Relaxed structures: GeS

Biaxial strain was applied to GeS in the (100) plane. Positive strain is tensile. The atoms and the rest of the lattice relaxed, so that the only stress is the imposed one.

GeS (Pnma), +1% biaxial strain in the (100) plane, relaxed in LDA (VASP):
{"group": "Pnma", "cell": {"a": 10.202, "b": 3.7, "c": 4.129}, "sites": [["Ge", "4c", 0.1184, 0.75, 0.6191], ["S", "4c", 0.1471, 0.25, 0.0033]]}

GeS (Pnma), +2% biaxial strain in the (100) plane, relaxed in LDA (VASP):
{"group": "Pnma", "cell": {"a": 10.143, "b": 3.736, "c": 4.169}, "sites": [["Ge", "4c", 0.1179, 0.75, 0.6217], ["S", "4c", 0.1471, 0.25, 0.9995]]}

GeS (Pnma), +3% biaxial strain in the (100) plane, relaxed in LDA (VASP):
{"group": "Pnma", "cell": {"a": 10.08, "b": 3.773, "c": 4.21}, "sites": [["Ge", "4c", 0.117, 0.75, 0.6249], ["S", "4c", 0.1472, 0.25, 0.9959]]}

GeS (Pnma), +3% biaxial strain in the (100) plane, other dimensions held, relaxed in LDA (VASP):
{"group": "Pnma", "cell": {"a": 10.254, "b": 3.773, "c": 4.21}, "sites": [["Ge", "4c", 0.1199, 0.75, 0.6228], ["S", "4c", 0.1482, 0.25, 0.9962]]}
